Relaxed structures from a DFT study of interstitial Pt in AlN (P63mc)

They can include metastable forms and reference structures, such as a clean host or a free molecule. Learned potentials proposed many of the starting structures, and made any amorphous part.

A periodic cell (Al32N32Pt, charge -1, net moment 1 μB), relaxed in DD-RSH-CAM:
65
Lattice="7.7677 2.6908 -4.9791 -1.5535 8.0724 -4.9791 7.7677 2.6908 4.9791" pbc="T T T"
N 4.793 9.895 -8.295
N 7.786 9.847 -8.057
Al 6.208 8.956 -7.507
Pt 2.453 8.62 -6.467
N 4.685 6.262 -5.562
N 7.783 6.283 -5.564
N 9.286 8.927 -5.619
N 6.209 8.962 -5.591
N 10.926 11.644 -5.506
Al 10.931 9.709 -5.249
Al 12.596 12.609 -5.224
Al 0.053 7.164 -4.964
Al 6.228 7.175 -5
Al 9.321 7.187 -4.961
Al 7.779 9.842 -5.006
Al 7.75 4.51 -4.949
Al 3.162 7.091 -4.807
Al 4.762 9.884 -4.822
N 3.209 9.013 -4.61
Al 10.965 11.651 -3.53
N 10.994 9.693 -3.392
N 1.572 4.446 -3.066
N 4.691 4.431 -3.09
N 7.743 4.495 -3.063
N 6.25 7.157 -3.107
N 9.326 7.221 -3.074
N 12.484 7.151 -3.093
N 7.795 9.843 -3.134
N 14.026 9.843 -3.078
N 10.791 4.543 -2.879
N 3.147 7.043 -2.887
N 4.816 9.913 -2.871
Al 3.153 8.967 -2.7
Al 3.134 3.54 -2.508
Al 6.226 3.516 -2.515
Al 0.04 3.56 -2.481
Al 9.265 3.56 -2.495
Al 1.532 6.215 -2.496
Al 4.757 6.2 -2.496
Al 7.807 6.28 -2.485
Al 10.882 6.363 -2.489
Al 6.327 8.93 -2.485
Al 12.454 8.966 -2.524
Al 9.408 9.078 -2.496
N 6.248 3.528 -0.592
N 9.282 3.535 -0.635
N 3.11 3.597 -0.563
N 4.794 6.196 -0.648
N 7.812 6.233 -0.591
N 10.901 6.349 -0.638
N 13.998 6.343 -0.616
N 6.334 8.902 -0.62
N 1.496 0.907 -0.503
N 9.348 8.901 -0.51
Al 10.804 4.536 -0.261
Al 4.705 4.44 -0.003
Al 7.791 4.456 0.006
Al 6.277 7.137 0.003
Al 9.34 7.135 0.025
Al 12.448 7.164 -0.004
Al 3.057 1.863 0.197
N 10.814 4.596 1.601
N 7.83 4.477 1.899
Al 6.284 3.637 2.505
Al 9.444 3.563 2.475

A periodic cell (Al32N32Pt, charge -2), relaxed in DD-RSH-CAM:
65
Lattice="7.7677 2.6908 -4.9791 -1.5535 8.0724 -4.9791 7.7677 2.6908 4.9791" pbc="T T T"
Pt 6.228 10.162 -8.69
Al 3.068 8.952 -7.329
N 4.649 9.799 -7.152
N 7.804 9.778 -7.16
Al 6.218 8.717 -6.974
N 10.894 11.698 -5.66
N 7.805 6.239 -5.56
N 4.607 6.278 -5.564
Al 12.562 12.616 -5.521
N 2.959 8.908 -5.434
N 9.496 8.909 -5.426
Al 4.57 9.905 -5.163
Al 7.865 9.895 -5.16
N 6.221 8.843 -5.131
Al 7.764 4.351 -4.987
Al 10.95 9.938 -4.952
Al 6.221 6.982 -4.919
Al 3.039 7.147 -4.947
Al 9.342 7.136 -4.94
N 4.564 9.937 -3.186
N 7.846 9.93 -3.182
N 1.582 4.489 -3.062
N 4.685 4.463 -3.081
N 10.796 4.485 -3.078
N 6.199 7.022 -3.123
N 3.096 7.136 -3.059
N 9.309 7.181 -3.062
N 12.334 7.22 -3.12
N 10.911 9.921 -3.065
N 7.774 4.581 -3.001
Al 6.202 8.93 -3.012
N 13.987 9.817 -2.994
Al 3.068 8.972 -2.598
Al 9.347 8.991 -2.586
Al 0.03 3.567 -2.465
Al 3.14 3.581 -2.486
Al 4.673 6.269 -2.46
Al 10.843 6.284 -2.484
Al 12.406 8.965 -2.474
Al 6.232 3.614 -2.377
Al 9.298 3.604 -2.362
Al 7.755 6.335 -2.435
Al 1.619 6.229 -2.336
N 6.206 8.835 -1.172
N 1.578 1.021 -0.845
N 13.913 6.416 -0.826
N 9.29 8.988 -0.662
N 3.133 3.584 -0.593
N 4.697 6.34 -0.569
N 10.862 6.326 -0.594
N 6.208 3.74 -0.489
N 9.342 3.732 -0.479
N 7.764 6.378 -0.549
Al 7.632 9.916 -0.55
Al 3.024 1.79 -0.003
Al 10.946 4.545 -0.014
Al 4.628 4.562 0.003
Al 7.768 4.6 0.001
Al 9.31 7.235 0.008
Al 12.429 7.174 -0.026
Al 6.224 7.343 -0.021
N 7.77 4.538 1.841
N 10.97 4.524 1.853
Al 6.175 3.671 2.303
Al 9.353 3.662 2.289

A periodic cell (Al32N32Pt, charge -3, net moment 1 μB), relaxed in DD-RSH-CAM:
65
Lattice="7.7677 2.6908 -4.9791 -1.5535 8.0724 -4.9791 7.7677 2.6908 4.9791" pbc="T T T"
N 7.968 9.818 -7.993
Pt 4.694 9.877 -7.935
Al 2.82 8.844 -7.256
Al 6.535 8.814 -7.259
N 10.853 11.541 -5.796
N 4.727 6.25 -5.534
N 7.867 6.244 -5.533
N 9.426 8.945 -5.533
N 3.04 8.881 -5.401
N 6.429 8.875 -5.377
Al 4.734 9.853 -5.264
Al 12.298 12.662 -5.294
Al 9.409 7.155 -4.99
Al 4.738 4.339 -4.876
Al 7.775 4.454 -4.939
Al -0.014 7.14 -4.906
Al 3.159 7.091 -4.934
Al 6.29 7.099 -4.906
Al 7.898 9.883 -4.906
Al 10.93 9.919 -4.939
N 4.688 9.88 -3.174
N 1.695 4.433 -3.052
N 10.853 4.526 -3.089
N 3.173 7.179 -3.089
N 9.351 7.188 -3.101
N 12.407 7.219 -3.089
N 7.822 4.538 -3.025
N 6.288 7.187 -3.032
N 7.821 9.841 -3.032
N 10.882 9.837 -3.025
N 14.149 9.762 -3.013
N 4.719 4.795 -2.905
Al 3.104 8.979 -2.651
Al 3.398 3.449 -2.608
Al 6.242 8.983 -2.571
Al 10.888 6.3 -2.483
Al 0.158 3.509 -2.45
Al 9.369 3.559 -2.438
Al 1.726 6.226 -2.45
Al 7.835 6.329 -2.443
Al 4.708 6.469 -2.362
Al 9.337 8.93 -2.443
Al 12.502 8.987 -2.438
Al 6.204 3.943 -2.277
N 14.099 6.402 -0.817
N 10.826 6.336 -0.655
N 6.255 8.975 -0.688
N 3.194 3.567 -0.605
N 9.405 3.588 -0.555
N 7.809 6.317 -0.557
N 9.334 8.959 -0.557
N 1.537 0.851 -0.477
N 4.718 6.36 -0.477
N 6.283 3.734 -0.422
Al 3.084 1.801 0.027
Al 4.669 4.545 0.027
Al 7.893 4.526 0.046
Al 9.368 7.178 0.037
Al 11.065 4.534 0.103
Al 6.263 7.249 0.073
N 12.5 5.369 0.91
N 7.823 4.47 1.89
N 10.661 4.322 2.073
Al 6.23 3.63 2.328
Al 9.206 3.495 2.616

A periodic cell (Al32N32Pt, charge -4, net moment 2 μB), relaxed in DD-RSH-CAM:
65
Lattice="7.7677 2.6908 -4.9791 -1.5535 8.0724 -4.9791 7.7677 2.6908 4.9791" pbc="T T T"
N 7.983 9.805 -7.983
Pt 4.656 9.905 -7.948
Al 6.503 8.832 -7.277
N 10.839 11.544 -5.808
N 7.87 6.239 -5.531
N 4.725 6.255 -5.533
N 9.433 8.945 -5.531
N 3.031 8.866 -5.391
N 6.425 8.877 -5.392
Al 4.728 9.856 -5.307
Al 12.279 12.673 -5.268
Al 9.413 7.153 -4.992
Al 4.74 4.35 -4.886
Al 7.765 4.442 -4.914
Al -0.037 7.146 -4.886
Al 3.152 7.085 -4.928
Al 6.294 7.105 -4.914
Al 7.895 9.877 -4.914
Al 10.937 9.935 -4.913
N 4.678 9.885 -3.175
N 10.851 4.523 -3.097
N 3.18 7.167 -3.085
N 9.344 7.192 -3.109
N 12.409 7.221 -3.097
N 1.724 4.416 -3.049
N 7.88 4.632 -3.014
N 6.284 7.207 -3.037
N 10.828 9.739 -3.014
N 7.8 9.834 -3.037
N 14.168 9.754 -3.004
N 4.77 4.794 -2.892
Al 3.099 8.976 -2.659
Al 3.466 3.41 -2.624
Al 6.221 8.994 -2.562
Al 10.883 6.303 -2.498
Al 0.174 3.508 -2.443
Al 9.353 3.56 -2.443
Al 1.734 6.212 -2.443
Al 7.837 6.369 -2.431
Al 4.719 6.464 -2.359
Al 9.303 8.908 -2.431
Al 12.494 9 -2.443
Al 6.294 3.959 -2.29
Al 10.617 11.449 -2.289
N 14.09 6.412 -0.829
N 10.808 6.346 -0.676
N 6.249 8.979 -0.685
N 3.204 3.562 -0.604
N 9.4 3.588 -0.554
N 1.528 0.85 -0.473
N 7.798 6.334 -0.544
N 4.714 6.368 -0.473
N 9.314 8.959 -0.544
N 6.292 3.749 -0.413
Al 3.085 1.792 0.017
Al 4.678 4.549 0.016
Al 9.365 7.179 0.046
Al 7.894 4.535 0.051
Al 11.057 4.527 0.094
Al 6.247 7.266 0.093
N 12.451 5.398 0.881
N 7.837 4.469 1.894
N 10.687 4.279 2.087
Al 6.23 3.635 2.32
Al 9.216 3.489 2.62

A periodic cell (Al32N32Pt, charge +2, net moment 2 μB), relaxed in DD-RSH-CAM:
65
Lattice="7.7677 2.6908 -4.9791 -1.5535 8.0724 -4.9791 7.7677 2.6908 4.9791" pbc="T T T"
N 4.678 9.872 -8.05
N 7.797 9.852 -8.035
Al 3.141 8.983 -7.457
Al 6.225 9.017 -7.432
N 3.125 8.947 -5.565
N 6.221 9.022 -5.554
N 10.883 11.656 -5.573
N 4.638 6.247 -5.543
N 9.347 9.014 -5.549
N 7.792 6.237 -5.417
Al 7.791 4.287 -5.141
Al 6.143 7.232 -5.132
Al 9.443 7.223 -5.132
Al 4.683 4.462 -4.955
Al 4.648 9.89 -4.998
Al 7.783 9.886 -4.988
Al 10.905 9.889 -4.986
Al 12.403 12.536 -4.958
Al 0.035 7.163 -4.931
Al 3.131 7.174 -4.945
Al 7.79 6.127 -3.483
N 7.794 4.361 -3.221
N 6.188 7.188 -3.179
N 9.383 7.183 -3.177
N 4.703 4.485 -3.065
N 10.873 4.481 -3.064
N 3.133 7.177 -3.061
N 12.424 7.186 -3.064
N 4.611 9.894 -3.109
N 7.785 9.86 -3.089
N 10.936 9.901 -3.093
N 1.639 4.495 -2.882
N 13.956 9.884 -2.881
Al 6.131 9.065 -2.572
Al 9.427 9.051 -2.568
Al 6.249 3.592 -2.49
Al 9.335 3.585 -2.483
Al 4.681 6.265 -2.468
Al 10.889 6.261 -2.465
Al 3.098 8.969 -2.484
Al 3.199 3.555 -2.44
Al 1.59 6.316 -2.446
Al 12.406 8.946 -2.434
Pt 7.777 7.549 -1.666
N 1.631 0.833 -0.612
N 3.184 3.555 -0.568
N 6.252 3.607 -0.588
N 9.326 3.601 -0.582
N 13.956 6.22 -0.618
N 4.686 6.279 -0.56
N 10.889 6.273 -0.557
N 6.227 8.932 -0.568
N 9.345 8.91 -0.569
Al 3.139 1.773 0.023
Al 4.701 4.483 0.021
Al 10.891 4.477 0.005
N 7.788 6.282 -0.006
Al 7.789 4.442 0.081
Al 6.131 7.148 0.234
Al 9.449 7.139 0.233
N 10.906 4.479 1.902
N 7.784 4.434 2.01
Al 7.796 6.264 2.434
Al 6.18 3.582 2.489
Al 9.38 3.574 2.493

A periodic cell (Al32N32Pt, charge -4), relaxed in DD-RSH-CAM:
65
Lattice="7.7677 2.6908 -4.9791 -1.5535 8.0724 -4.9791 7.7677 2.6908 4.9791" pbc="T T T"
N 7.984 9.816 -7.984
Pt 4.648 9.902 -7.96
Al 6.503 8.831 -7.311
Al 2.826 8.85 -7.198
N 10.853 11.547 -5.815
N 4.723 6.25 -5.537
N 7.872 6.231 -5.524
N 9.44 8.947 -5.524
N 6.424 8.877 -5.411
N 3.007 8.851 -5.343
Al 4.699 9.875 -5.328
Al 12.346 12.633 -5.285
Al 9.409 7.154 -4.987
Al 4.741 4.333 -4.888
Al 7.756 4.431 -4.923
Al -0.038 7.134 -4.9
Al 3.15 7.073 -4.915
Al 6.291 7.103 -4.931
Al 7.895 9.88 -4.931
Al 10.942 9.947 -4.924
N 4.687 9.881 -3.19
N 10.842 4.53 -3.083
N 3.18 7.165 -3.075
N 6.288 7.181 -3.064
N 9.342 7.193 -3.101
N 12.398 7.225 -3.083
N 7.825 9.844 -3.064
N 1.709 4.425 -3.049
N 7.815 4.535 -3.005
N 14.161 9.747 -3.004
N 10.881 9.844 -3.005
N 4.745 4.799 -2.89
Al 3.106 8.977 -2.668
Al 3.467 3.41 -2.616
Al 6.25 8.978 -2.618
Al 10.879 6.305 -2.486
Al 0.172 3.507 -2.438
Al 9.364 3.559 -2.437
Al 1.734 6.215 -2.439
Al 7.825 6.332 -2.44
Al 4.721 6.468 -2.358
Al 9.33 8.937 -2.44
Al 12.501 8.991 -2.437
Al 6.202 3.935 -2.218
N 14.094 6.398 -0.834
N 6.308 8.945 -0.773
N 10.809 6.345 -0.669
N 3.197 3.566 -0.588
N 9.402 3.592 -0.558
N 7.806 6.325 -0.552
N 9.326 8.957 -0.553
N 1.526 0.845 -0.469
N 4.717 6.372 -0.47
N 6.293 3.78 -0.362
Al 3.07 1.796 0.038
Al 4.666 4.561 0.038
Al 9.363 7.181 0.041
Al 7.904 4.544 0.065
Al 11.072 4.533 0.09
Al 6.255 7.275 0.08
N 12.459 5.393 0.882
N 7.839 4.471 1.905
N 10.671 4.298 2.09
Al 6.232 3.628 2.312
Al 9.213 3.485 2.622

A periodic cell (Al32N32Pt, charge +2, net moment 2 μB), relaxed in HSE06:
65
Lattice="7.7677 2.6908 -4.9791 -1.5535 8.0724 -4.9791 7.7677 2.6908 4.9791" pbc="T T T"
N 4.676 9.872 -8.051
N 7.797 9.85 -8.036
Al 3.139 8.985 -7.456
Al 6.224 9.02 -7.434
N 3.124 8.947 -5.564
N 6.221 9.021 -5.554
N 10.882 11.658 -5.573
N 4.64 6.248 -5.544
N 9.348 9.013 -5.55
N 7.792 6.236 -5.426
Al 7.79 4.292 -5.137
Al 6.148 7.23 -5.133
Al 9.439 7.22 -5.132
Al 4.681 4.464 -4.953
Al 4.646 9.891 -5.001
Al 7.785 9.885 -4.993
Al 10.907 9.889 -4.989
Al 12.401 12.537 -4.958
Al 0.034 7.167 -4.932
Al 3.133 7.174 -4.945
Al 7.79 6.126 -3.479
N 7.793 4.354 -3.215
N 6.183 7.192 -3.183
N 9.39 7.186 -3.181
N 4.704 4.486 -3.063
N 10.873 4.482 -3.063
N 3.135 7.178 -3.061
N 12.424 7.185 -3.064
N 4.607 9.896 -3.112
N 7.784 9.862 -3.094
N 10.939 9.905 -3.095
N 1.639 4.496 -2.879
N 13.957 9.885 -2.879
Al 6.128 9.067 -2.572
Al 9.43 9.053 -2.569
Al 6.248 3.59 -2.487
Al 9.336 3.582 -2.482
Al 4.682 6.266 -2.468
Al 10.889 6.261 -2.464
Al 3.096 8.969 -2.484
Al 3.201 3.554 -2.441
Al 1.591 6.318 -2.448
Al 12.406 8.945 -2.436
Pt 7.777 7.536 -1.658
N 1.631 0.837 -0.611
N 3.183 3.555 -0.567
N 6.249 3.607 -0.587
N 9.328 3.599 -0.583
N 13.953 6.222 -0.616
N 4.685 6.278 -0.563
N 10.891 6.27 -0.558
N 6.223 8.938 -0.563
N 9.349 8.914 -0.565
Al 3.139 1.774 0.025
Al 4.701 4.484 0.022
Al 10.889 4.475 0.005
N 7.788 6.274 -0.004
Al 7.789 4.436 0.078
Al 6.131 7.146 0.231
Al 9.449 7.137 0.231
N 10.906 4.479 1.901
N 7.785 4.434 2.008
Al 7.796 6.264 2.435
Al 6.181 3.584 2.49
Al 9.381 3.575 2.494

A periodic cell (Al32N32Pt), relaxed in HSE06:
65
Lattice="7.7677 2.6908 -4.9791 -1.5535 8.0724 -4.9791 7.7677 2.6908 4.9791" pbc="T T T"
N 7.828 9.886 -8.014
N 4.786 9.908 -7.834
Al 6.322 8.941 -7.425
Pt 10.45 12.199 -6.518
N 4.773 6.202 -5.572
N 6.331 8.911 -5.564
N 7.803 6.267 -5.518
N 3.163 8.925 -5.461
N 9.372 8.993 -5.518
Al 3.135 6.978 -5.212
Al 4.824 9.925 -5.189
Al 4.68 4.443 -4.922
Al 7.778 4.488 -4.919
Al 6.258 7.149 -4.931
Al 0.004 7.178 -4.927
Al 9.331 7.188 -4.935
Al 7.806 9.869 -4.927
Al 10.899 9.809 -4.804
Al 12.51 12.578 -4.787
N 10.921 11.638 -4.68
Al 3.273 8.812 -3.54
N 3.164 6.997 -3.298
N 4.811 9.863 -3.286
N 10.861 4.516 -3.239
N 12.445 7.146 -3.05
N 14.007 9.862 -3.067
N 1.529 4.508 -3.006
N 4.69 4.464 -3.035
N 7.814 4.496 -3.027
N 6.236 7.161 -3.032
N 9.329 7.154 -3.041
N 7.788 9.859 -3.038
N 10.9 9.754 -2.865
Al 10.906 11.652 -2.67
Al 1.62 6.322 -2.461
Al 4.674 6.268 -2.477
Al 12.513 8.911 -2.455
Al 6.223 8.96 -2.472
Al 0.005 3.575 -2.43
Al 6.26 3.643 -2.437
Al 9.378 3.598 -2.429
Al 3.1 3.662 -2.425
Al 7.789 6.271 -2.434
Al 10.891 6.276 -2.44
Al 9.29 8.921 -2.446
N 3.116 3.648 -0.561
N 6.206 3.655 -0.576
N 4.648 6.294 -0.56
N 9.251 8.934 -0.585
N 1.521 0.872 -0.542
N 9.248 3.597 -0.48
N 14.011 6.247 -0.519
N 7.752 6.282 -0.537
N 10.818 6.333 -0.46
N 6.21 8.982 -0.55
Al 3.063 1.836 -0.163
Al 4.662 4.496 0.041
Al 6.204 7.186 0.021
Al 7.719 4.508 0.084
Al 9.267 7.198 0.085
Al 10.695 4.545 0.302
N 7.725 4.475 1.974
N 10.788 4.527 2.165
Al 6.181 3.488 2.528
Al 9.246 3.556 2.574

A periodic cell (Al32N32Pt), relaxed in DD-RSH-CAM:
65
Lattice="7.7677 2.6908 -4.9791 -1.5535 8.0724 -4.9791 7.7677 2.6908 4.9791" pbc="T T T"
N 7.826 9.884 -8.016
N 4.785 9.909 -7.838
Al 6.318 8.942 -7.423
Pt 10.438 12.186 -6.52
N 4.768 6.202 -5.572
N 6.329 8.915 -5.563
N 7.802 6.267 -5.519
N 9.372 8.992 -5.518
N 3.161 8.927 -5.448
Al 3.136 6.981 -5.2
Al 4.824 9.925 -5.178
Al 4.679 4.444 -4.922
Al 7.777 4.487 -4.921
Al 0.006 7.178 -4.93
Al 6.257 7.15 -4.934
Al 9.33 7.188 -4.935
Al 7.807 9.869 -4.926
Al 10.9 9.811 -4.805
Al 12.51 12.576 -4.787
N 10.927 11.637 -4.684
Al 3.27 8.818 -3.534
N 3.165 7.005 -3.291
N 4.808 9.864 -3.279
N 10.855 4.517 -3.234
N 14.005 9.862 -3.064
N 1.531 4.508 -3.007
N 4.689 4.464 -3.034
N 7.81 4.496 -3.028
N 12.444 7.144 -3.05
N 6.235 7.162 -3.035
N 9.327 7.156 -3.041
N 7.789 9.86 -3.036
N 10.9 9.754 -2.869
Al 10.907 11.651 -2.681
Al 1.618 6.321 -2.463
Al 4.675 6.268 -2.478
Al 12.509 8.91 -2.453
Al 6.224 8.96 -2.474
Al 0.007 3.576 -2.431
Al 6.258 3.64 -2.436
Al 9.373 3.597 -2.432
Al 3.1 3.658 -2.425
Al 7.788 6.271 -2.436
Al 10.889 6.277 -2.443
Al 9.292 8.922 -2.444
N 3.115 3.645 -0.561
N 6.209 3.653 -0.575
N 4.65 6.291 -0.558
N 9.256 8.935 -0.584
N 1.521 0.874 -0.544
N 9.251 3.598 -0.48
N 14.009 6.245 -0.521
N 7.754 6.282 -0.538
N 10.82 6.332 -0.462
N 6.212 8.981 -0.549
Al 3.061 1.836 -0.154
Al 4.664 4.494 0.041
Al 6.205 7.185 0.023
Al 7.723 4.508 0.081
Al 9.27 7.197 0.083
Al 10.704 4.543 0.297
N 7.729 4.477 1.972
N 10.79 4.527 2.157
Al 6.187 3.494 2.524
Al 9.251 3.559 2.573

A periodic cell (Al32N32Pt, charge +3, atomic moments summing to 0.9 μB), relaxed in r2SCAN:
65
Lattice="7.7677 2.6908 -4.9791 -1.5535 8.0724 -4.9791 7.7677 2.6908 4.9791" pbc="T T T"
N 4.633 9.882 -8.03
N 7.753 9.879 -7.91
Al 3.1 8.96 -7.445
Al 6.167 8.996 -7.427
N 3.083 8.93 -5.557
N 10.865 11.71 -5.598
N 4.619 6.278 -5.525
N 6.157 9.002 -5.549
N 7.73 6.233 -5.397
N 9.341 9.024 -5.397
Al 9.415 7.121 -5.275
Al 7.749 4.314 -5.071
Al 11.013 9.967 -5.07
Al 4.654 4.486 -4.959
Al 3.068 7.157 -4.96
Al 6.119 7.239 -5.045
Al 4.596 9.903 -5.006
Al 7.665 9.917 -5.045
Al 12.36 12.596 -4.933
Al -0.032 7.212 -4.806
Al 7.815 6.165 -3.358
Al 9.443 8.985 -3.357
N 9.43 7.112 -3.293
N 7.767 4.386 -3.161
N 10.959 9.916 -3.16
N 4.685 4.496 -3.071
N 10.841 4.491 -3.051
N 6.261 7.229 -3.065
N 12.405 7.201 -3.051
N 7.744 9.799 -3.066
N 4.559 9.925 -3.121
N 3.12 7.171 -3.032
N 13.963 9.872 -2.931
N 1.588 4.464 -2.745
Al 6.219 3.597 -2.466
Al 4.692 6.26 -2.461
Al 3.061 8.989 -2.501
Al 6.018 9.082 -2.51
Al 3.214 3.526 -2.439
Al -0.036 3.553 -2.416
Al 9.31 3.619 -2.438
Al 1.565 6.326 -2.416
Al 10.887 6.271 -2.443
Al 12.395 8.963 -2.438
Pt 7.969 7.955 -1.698
N 1.579 0.845 -0.583
N 3.21 3.528 -0.579
N 6.236 3.627 -0.578
N 4.718 6.282 -0.583
N 13.933 6.261 -0.619
N 9.3 3.624 -0.547
N 10.856 6.289 -0.528
N 6.166 8.997 -0.52
N 7.809 6.397 -0.289
N 9.238 8.873 -0.29
Al 3.113 1.765 0.038
Al 4.688 4.494 0.038
Al 7.764 4.527 0.02
Al 10.87 4.489 0.02
Al 6.166 7.185 0.173
Al 9.419 7.119 0.329
N 7.777 4.474 1.948
N 10.877 4.457 1.908
Al 6.173 3.617 2.479
Al 9.352 3.568 2.518

A periodic cell (Al32N32Pt, charge +3, atomic moments summing to 0.9 μB), relaxed in r2SCAN:
65
Lattice="7.7677 2.6908 -4.9791 -1.5535 8.0724 -4.9791 7.7677 2.6908 4.9791" pbc="T T T"
N 4.685 9.874 -8.031
N 7.806 9.882 -7.914
Al 3.123 8.997 -7.473
Al 6.224 9.027 -7.405
N 4.587 6.226 -5.557
N 3.08 8.965 -5.587
N 10.883 11.683 -5.566
N 9.375 9.002 -5.536
N 7.816 6.226 -5.394
N 6.198 9.026 -5.403
Al 6.143 7.128 -5.263
Al 7.776 4.302 -5.064
Al 7.856 9.924 -5.051
Al 4.525 9.982 -5.076
Al 9.417 7.233 -5.037
Al 10.925 9.912 -4.993
Al 12.44 12.529 -4.983
Al 4.658 4.452 -4.947
Al 3.142 7.211 -4.916
Al 0.057 7.211 -4.809
Al 7.731 6.159 -3.352
Al 6.08 8.991 -3.359
N 6.11 7.111 -3.296
N 7.779 4.383 -3.158
N 4.563 9.923 -3.175
N 4.663 4.481 -3.058
N 10.85 4.502 -3.063
N 9.279 7.223 -3.055
N 12.388 7.182 -3.066
N 7.78 9.8 -3.075
N 10.959 9.919 -3.105
N 3.127 7.2 -3.038
N 1.594 4.492 -2.934
N 13.989 9.855 -2.761
Al 6.215 3.607 -2.5
Al 4.654 6.263 -2.452
Al 3.087 8.995 -2.474
Al 9.495 9.076 -2.504
Al 0.066 3.554 -2.418
Al 3.15 3.559 -2.446
Al 9.332 3.622 -2.439
Al 1.607 6.301 -2.437
Al 10.86 6.263 -2.432
Al 12.388 8.926 -2.432
Pt 7.568 7.96 -1.706
N 1.591 0.837 -0.593
N 3.139 3.581 -0.552
N 6.22 3.665 -0.616
N 13.961 6.232 -0.619
N 9.316 3.636 -0.546
N 4.695 6.301 -0.543
N 10.864 6.281 -0.549
N 9.364 8.983 -0.522
N 7.75 6.401 -0.292
N 6.3 8.891 -0.294
Al 3.098 1.792 0.024
Al 4.666 4.51 0.022
Al 7.76 4.529 0.012
Al 10.889 4.501 0.029
Al 9.405 7.181 0.168
Al 6.139 7.129 0.315
N 7.769 4.478 1.941
N 10.87 4.464 1.919
Al 6.178 3.591 2.476
Al 9.327 3.566 2.509

A periodic cell (Al32N32Pt, charge +1, atomic moments summing to 0.8 μB), relaxed in r2SCAN:
65
Lattice="7.7677 2.6908 -4.9791 -1.5535 8.0724 -4.9791 7.7677 2.6908 4.9791" pbc="T T T"
N 4.631 9.895 -8.032
N 7.79 9.876 -8.038
Al 3.104 8.986 -7.446
Al 6.204 9.064 -7.442
N 3.131 9.004 -5.554
N 6.219 9.066 -5.571
N 9.319 9.053 -5.566
N 10.851 11.687 -5.551
N 4.626 6.29 -5.544
N 7.778 6.252 -5.51
Al 7.777 4.276 -5.281
Al 6.146 7.272 -5.177
Al 9.414 7.258 -5.176
Al 4.664 4.512 -4.954
Al 4.658 9.914 -4.97
Al 7.771 9.915 -4.968
Al 0.023 7.179 -4.945
Al 3.125 7.234 -4.938
Al 10.853 9.915 -4.947
Al 12.371 12.59 -4.94
Al 7.776 6.069 -3.632
N 7.781 4.292 -3.346
N 6.232 7.211 -3.217
N 9.315 7.193 -3.216
N 4.703 4.527 -3.058
N 10.87 4.508 -3.056
N 3.148 7.218 -3.05
N 12.398 7.202 -3.071
N 4.657 9.868 -3.081
N 7.774 9.882 -3.084
N 10.84 9.883 -3.053
N 1.651 4.549 -2.882
N 13.897 9.935 -2.88
Al 6.248 3.619 -2.498
Al 9.312 3.609 -2.505
Al 4.701 6.314 -2.468
Al 10.842 6.295 -2.475
Al 1.59 6.365 -2.454
Al 3.11 8.998 -2.464
Al 6.224 9.005 -2.477
Al 9.297 8.976 -2.467
Al 3.192 3.592 -2.447
Al 12.357 8.972 -2.44
Pt 7.736 6.908 -1.592
N 1.66 0.855 -0.629
N 3.174 3.591 -0.572
N 6.247 3.644 -0.578
N 9.3 3.639 -0.586
N 10.872 6.323 -0.561
N 13.89 6.254 -0.632
N 4.648 6.33 -0.549
N 6.175 9.04 -0.526
N 9.366 9.005 -0.53
Al 3.136 1.807 0.027
Al 4.688 4.529 0.018
Al 10.864 4.524 0.002
Al 7.776 4.429 0.149
N 7.773 6.281 0.247
Al 6.076 7.28 0.211
Al 9.454 7.264 0.206
N 10.89 4.518 1.895
N 7.767 4.408 2.083
Al 7.774 6.297 2.313
Al 6.146 3.564 2.49
Al 9.392 3.571 2.49

A periodic cell (Al32N32Pt, charge +1, atomic moments summing to 0.8 μB), relaxed in r2SCAN:
65
Lattice="7.7677 2.6908 -4.9791 -1.5535 8.0724 -4.9791 7.7677 2.6908 4.9791" pbc="T T T"
N 4.642 9.863 -8.195
N 7.745 9.859 -8.035
Al 6.184 8.99 -7.454
Al 3.09 8.987 -7.446
N 7.743 6.37 -5.611
N 9.286 8.976 -5.551
N 10.802 11.62 -5.566
N 4.633 6.302 -5.544
N 3.099 8.913 -5.509
N 6.174 8.95 -5.54
Al 7.953 4.581 -5.281
Al 12.403 12.435 -5.176
Al 0.003 7.144 -4.952
Al 6.192 7.159 -4.954
Al 7.728 9.856 -4.978
Al 3.065 7.131 -4.938
Al 9.264 7.208 -4.941
Al 10.822 9.86 -4.947
Al 4.65 9.707 -4.773
Al 6.399 3.685 -3.632
N 7.94 4.57 -3.346
N 4.638 4.451 -3.218
N 1.55 4.487 -3.081
N 10.877 4.461 -3.059
N 3.091 7.119 -3.05
N 6.198 7.118 -3.058
N 9.282 7.186 -3.053
N 7.746 9.836 -3.085
N 10.843 9.888 -3.053
N 13.944 9.879 -3.071
N 12.327 7.215 -2.881
N 4.653 9.75 -2.882
Al 3.081 3.561 -2.477
Al 9.298 3.586 -2.505
Al -0.013 3.658 -2.489
Al 4.65 6.226 -2.468
Al 7.757 6.233 -2.498
Al 10.788 6.241 -2.463
Al 1.53 6.262 -2.464
Al 3.05 8.895 -2.454
Al 9.306 8.963 -2.467
Al 6.254 8.893 -2.447
Al 12.39 9.029 -2.44
Pt 5.653 3.3 -1.592
N 1.643 0.826 -0.629
N 9.267 3.581 -0.586
N 7.735 6.223 -0.578
N 10.793 6.226 -0.592
N 6.245 8.91 -0.572
N 9.303 8.931 -0.575
N 3.026 3.587 -0.527
N 4.609 6.263 -0.549
N 14.01 6.282 -0.531
Al 12.311 7.187 -0.198
Al 3.116 1.772 0.034
Al 10.835 4.457 0.011
Al 6.19 7.13 0.018
Al 9.279 7.154 0.009
Al 7.82 4.505 0.149
N 6.214 3.582 0.247
Al 4.501 4.552 0.21
N 10.865 4.472 1.895
N 7.834 4.524 2.083
Al 6.201 3.573 2.313
Al 9.371 3.535 2.49
